Relaxed structures: Mg2GeO4

In Mg2GeO4, a fraction x of the Ge atoms was replaced by Sn. Every composition used one cell of 14 atoms with 2 of these sites, and the atoms and the lattice relaxed.

Mg2GeO4 (Fd-3m), relaxed in PBEsol+D3(BJ) (GPAW):
{"group": "Fd-3m", "origin": 2, "cell": {"a": 8.238}, "sites": [["Ge", "8b", 0.125, 0.125, 0.625], ["Mg", "16c", 0, 0, 0], ["O", "32e", 0.0007, 0.0007, 0.2493]]}

Mg4SnGeO8 (F-43m), relaxed in r2SCAN (VASP):
{"group": "F-43m", "cell": {"a": 8.417}, "sites": [["Ge", "4d", 0.25, 0.25, 0.75], ["Mg", "16e", 0.126, 0.126, 0.374], ["O", "16e", 0.1261, 0.1261, 0.6261], ["O", "16e", 0.1338, 0.1338, 0.1338], ["Sn", "4a", 0, 0, 0]]}

Mg4SnGeO8 (F-43m), relaxed in PBEsol+D3(BJ) (GPAW):
{"group": "F-43m", "cell": {"a": 8.391}, "sites": [["Ge", "4d", 0.25, 0.25, 0.75], ["Mg", "16e", 0.1257, 0.1257, 0.3743], ["O", "16e", 0.1254, 0.1254, 0.6254], ["O", "16e", 0.1336, 0.1336, 0.1336], ["Sn", "4a", 0, 0, 0]]}

Mg2SnO4 (Fd-3m), relaxed in PBEsol+D3(BJ) (GPAW):
{"group": "Fd-3m", "origin": 2, "cell": {"a": 8.527}, "sites": [["Mg", "16c", 0, 0, 0], ["O", "32e", 0.0078, 0.0078, 0.2422], ["Sn", "8b", 0.125, 0.125, 0.625]]}
